Magnetic moments of K2Y2V3O10 (I4/mmm)

The starting structure is that of K2La2Ti3O10 (I4/mmm), with Ti replaced by V, and La replaced by Y.

VASP relaxed the atoms and the lattice in PBE+U, with PBE PAW potentials (O, K_sv, V_pv, Y_sv), a 520 eV cutoff, Gaussian smearing of 0.05 eV, U = 3.25 eV on V d and 6×6×6 k-points along the computed cell's own vectors. r2SCAN was run once at that geometry, with no U, from the same starting spins. The spins are collinear and spin–orbit coupling is left out, so no moment has an orbital part. An atom's moment is the part within a sphere round it, so the atoms' moments needn't add up to the cell's. In a test, such moments on V to Ni lay typically 0.2 to 0.4 μB from measured ordered moments. In a test, a search of spin orders like the one below ended with antiparallel spins for three in four known antiferromagnets, and with parallel ones for seven in eight ferromagnets.

Computing times, on virtual CPUs of a shared Intel Xeon server
Method | k-points | Work | Runs | Total CPU time
PBE+U (VASP) | 6×6×6 | 1 cell of 17 atoms, relaxed | 5 | 1.8 h
r2SCAN (VASP) | 6×6×6 | 1 cell of 17 atoms, fixed geometry | 1 | 61 min
A total includes any relaxation, mostly from another method's geometry, and further runs for band edges, spin states, other properties or references, whose cells and meshes can differ.

A machine-learned potential finds that the relaxed structure, once disturbed, distorts and gains about 41 meV per atom or more. The PBE+U formation energy is against the pure elements, each relaxed by the same method but with no U on V. It includes the fitted corrections of Wang et al. (2021) that the Materials Project uses: −0.687 eV for each O and −1.700 eV for each V. In a test on known compounds, such values lay typically 0.05 eV per atom from measured enthalpies, and over 0.18 in one case of ten. It doesn't show whether the crystal is stable against other compounds.

The crystal is tetragonal, I4/mmm (No. 139), with a = 3.903 Å, c = 28.633 Å. These and the sites are of the conventional cell, and the computed one has 17 atoms.

Element | Site | Position | Spin moment in PBE+U (μB) | Spin moment in r2SCAN (μB)
O | 4e | 0, 0, 0.1969 | −0.07 | −0.08
O | 8g | 0, 1/2, 0.1215 | 0.01 | 0.02
O | 4e | 0, 0, 0.0642 | −0.04 | −0.04
O | 4c | 0, 1/2, 0 | 0.02 | 0.03
K | 4e | 0, 0, 0.2957 | 0.00 | 0.00
V | 4e | 0, 0, 0.1360 | 1.01 | 1.00
V | 2a | 0, 0, 0 | 0.97 | 0.93
Y | 4e | 0, 0, 0.4295 | 0.02 | 0.02

Net spin moment of the 17-atom cell: PBE+U gives 3.00 μB, r2SCAN gives 3.00 μB
Formation energy: PBE+U gives −2.828 eV/atom
Volume: PBE+U gives 12.83 Å³ per atom

In PBE+U the state given has parallel spins, and a gap at the computed k-points. Its spins started with sizes of 3 μB on V. The crystal was first relaxed from a start with parallel spins, and two other patterns of signs were then tried at that geometry. The first state is the one given. The nearest other had antiparallel spins that don't cancel, with a net moment of 1.00 μB for this cell, and lay within 1 meV per atom of V of it, above or below. So small a difference leaves the true order open. The relaxation kept the symmetry of the atoms and their starting spins. Any distortions of under 0.02 Å were then averaged out.